Computed properties of MgInAl (Imma)

This crystal was modelled from MgZnAl (Imma) by replacing Zn by In.

How was it computed?
The DFT code relaxed the cell in r2SCAN, with the DFT code's soft PAW datasets, plane waves to 500 eV, Gaussian smearing of 0.1 eV. A copy was also relaxed with the hybrid HSE06.

Computing times, on virtual CPUs of a shared Intel Xeon server
Method | k-points | One run
r2SCAN | 10×10×10 | 2.3 min on 1 CPU
r2SCAN+SOC | 10×10×10 | 1.9 min on 2 CPUs
HISS | 8×8×8 | 60 s on 8 CPUs
HSE06 | 8×8×8 | 56 s on 8 CPUs
One run is the wall time to compute the 6-atom cell from scratch, at fixed geometry with those k-points, plus any analysis of its bands, orbitals and charges, which differs between methods.

The cell's proportions changed by 35% as it relaxed. A machine-learned potential finds that this structure, once disturbed, distorts and gains at least 48 meV per atom. The plasma energy is the unscreened one, from the bands' slopes on the Fermi surface, which was sampled on a fine grid of its own, and not on the k-mesh. It is not the plasmon's energy, which is shifted by transitions between bands. Among metals that have been measured, Drude fits to optical data mostly come within 10% of such values for simple and noble metals. They are up to about 40% lower for transition metals and their compounds, and lower still for strongly correlated ones. The mean over directions is a root mean square. The product ρλ of resistivity and mean free path follows from the Fermi surface alone, which was sampled on a fine grid of its own, and not on the k-mesh. It assumes one mean free path λ for all electrons, and gives neither ρ nor λ by itself. The smaller it is, the less resistivity a thin film's or wire's surfaces add. As a guide to real films it is rough: among metals that have been measured, fits to resistivity against thickness match it for some, and are larger for most, at times tenfold. The mean over directions is a harmonic one. HSE06 tends to make a metal's bands too wide and its moments too large, so a GGA is often nearer to measurement.

Where are the atoms?
The crystal is orthorhombic (Imma). Its primitive cell in extended XYZ format, in Å:
6
Lattice="-3.4507 2.6284 3.6919 3.4507 -2.6284 3.6919 3.4507 2.6284 -3.6919" pbc="T T T"
Mg 3.451 1.314 0.976
Mg 0 1.314 2.716
Al 0 2.628 0
Al 0 0 0
In 1.725 -1.314 1.846
In 1.725 1.314 -1.846

What does the calculation predict?
Property | Method and value
Formation energy (eV/atom) | r2SCAN gives 0.074, HSE06 gives 0.077
Volume per atom (Å³) | r2SCAN gives 22.32, HSE06 gives 22.49
Drude plasma energy (mean over directions), in eV | r2SCAN gives 7.66
Resistivity times mean free path, ρλ (mean over directions), in 10⁻¹⁶ Ω m² | r2SCAN gives 10.06

It has no band gap in r2SCAN. It has none in HISS or HSE06 either.

What is known of its stability?
At 0 K, PBEsol in a DFT program finds it unstable, with imaginary vibration at the zone centre (down to 60i cm⁻¹). In r2SCAN it is unstable against its elements.